Computed properties of HfWSn2O8 (Pmmm)

This crystal was built from HfWTi2O8 (Pmmm; itself made from TiO2 by substitution) by replacing Ti by Sn.

Method
Quantum ESPRESSO relaxed the cell in PBEsol, with PseudoDojo 0.4.1 norm-conserving PBEsol pseudopotentials, cutoffs of 80 Ry for the orbitals and 320 Ry for the density, and Gaussian smearing of 0.1 eV. A copy was also relaxed with the machine-learned potential MACE-MPA-0 and PBE (VASP).

Computing times, on virtual CPUs of a shared server
Method | k-points | One run
PBEsol (Quantum ESPRESSO) | 10×5×5 | 3 min on 8 CPUs
PBE (VASP) | 10×5×5 | not given
SCAN (VASP) | 10×5×5 | not given
MACE-MPA-0 | n/a | under 1 s on 1 CPU
One run is the wall time to compute the 12-atom cell from scratch, at fixed geometry with those k-points, plus any analysis of its bands, orbitals and charges, which differs between methods.

The density of states is a broadened average over interpolated bands, and can be 20% or more from the value at the Fermi level itself.

Structure
{"space_group": "Pmmm (No. 47)", "abc_angstrom": [3.154, 6.79, 6.887], "angles": [90, 90, 90], "sites": [["O", "2o", 0.5, 0.3069, 0], ["O", "2r", 0, 0.5, 0.3063], ["O", "2p", 0.5, 0.2174, 0.5], ["O", "2q", 0, 0, 0.196], ["Sn", "1b", 0.5, 0, 0], ["Sn", "1c", 0, 0, 0.5], ["Hf", "1e", 0, 0.5, 0], ["W", "1h", 0.5, 0.5, 0.5]]}

Properties
Property | PBEsol | MACE-MPA-0 | PBE
Formation energy (eV/atom) | −2.145 | n/a | −2.110
Volume per atom (Å³) | 12.29 | 12.69 | 12.66
Bulk modulus (GPa) | n/a | 186 | n/a
Density of states within 0.4 eV of E_F (states/eV per atom) | 0.28 | n/a | 0.30

It has no band gap in PBEsol.

Stability
At 0 K, MACE-MPA-0 finds no imaginary vibration in a supercell of 24 atoms.